HfTiMo2 (Fm-3m)

HfTiMo2 was derived from HfTaMo2 (Fm-3m) by replacing Ta by Ti.

Method
The geometry is from r2SCAN (our DFT code, 500 eV cutoff) under symmetry constraints. Values from PBEsol (our DFT code) follow a separate relaxation.

Computing times, on virtual CPUs of a shared Intel Xeon server
Method | k-points | One run
r2SCAN (our DFT code) | 10×10×10 | 26 s on 1 CPU
PBEsol (our DFT code) | 10×10×10 | 17 s on 1 CPU
MGGAC (VASP) | 10×10×10 | not given
SCAN (VASP) | 10×10×10 | not given
HSE06 (our DFT code) | 8×8×8 | 49 s on 4 CPUs
PBEsol+DMFT (w2dynamics) | 16×16×16 | not given
One run is the wall time to compute the 4-atom cell from scratch, at fixed geometry with those k-points, plus any analysis of its bands, orbitals and charges, which differs between methods. DMFT's k-points and times are for primitive cells, which can have fewer atoms, and one run covers its bands and all the iterations of its loop.

The plasma energy is the unscreened one, from the bands' slopes on the Fermi surface, which was sampled on a fine grid of its own, and not on the k-mesh. It is not the plasmon's energy, which is shifted by transitions between bands. Among metals that have been measured, Drude fits to optical data mostly come within 10% of such values for simple and noble metals. They are up to about 40% lower for transition metals and their compounds, and lower still for strongly correlated ones. Spin-orbit coupling can matter with Hf: in tests on metals with 5d elements, it lowered the plasma energy by 5% typically and 17% at most. The resistivity is only the part that phonons cause in a perfect, ordered crystal, by the Boltzmann equation with harmonic phonons and no thermal expansion. In tests, half of 74 compounds measured 1.1 to 2 times r2SCAN's value, or 1.2 to 2.1 times PBEsol's, in part from their defects. A quarter measured more, carbides often several times as much, and a few about a third less than was computed. Spin-orbit coupling is left out, and can matter with Hf: in tests with Ta, W, Re, Ir and Pt, leaving it out put the resistivity 4 to 36% low. With a mean free path under about 3 nm a real metal's resistivity begins to saturate. That is left out, and may be why PBEsol puts titanium's and vanadium's about 25% high. Vanadium's is 60% high in r2SCAN, which makes its coupling too strong.

Properties
Formation energy (eV/atom): r2SCAN gives 0.040, PBEsol gives 0.006
Volume per atom (Å³): r2SCAN gives 16.87, PBEsol gives 16.47
Resistivity from phonons at 300 K (mean over directions), in μΩ cm: PBEsol gives 25.1
Drude plasma energy (mean over directions), in eV: r2SCAN gives 7.89, PBEsol gives 8.02

It has no band gap in r2SCAN, and the states at the Fermi level are mainly Mo d and Ti d. It has none in HSE06 either. The machine-learned potential SevenNet-0 disagrees on the formation energy, giving −0.233 eV/atom. Dynamical mean-field theory (PBEsol+DMFT in w2dynamics; U = 3.2 eV and J = 0.53 eV on Mo d; U = 3.7 eV and J = 0.57 eV on Ti d) describes the paramagnet at 600 K. Such results depend on U and J. The paramagnet is a Fermi liquid. It has a mass enhancement of 1.2 and no large unscreened d moment.

Stability
At 0 K, r2SCAN finds no imaginary vibration in a supercell of 256 atoms, though the machine-learned potential SevenNet-0 finds it unstable, with imaginary vibration at the zone centre (down to 29i cm⁻¹). In r2SCAN it is unstable against its elements.

Structure
{"space_group": "Fm-3m (No. 225)", "abc_angstrom": [6.463, 6.463, 6.463], "angles": [90, 90, 90], "sites": [["Mo", "8c", 0.25, 0.25, 0.25], ["Hf", "4a", 0, 0, 0], ["Ti", "4b", 0, 0, 0.5]]}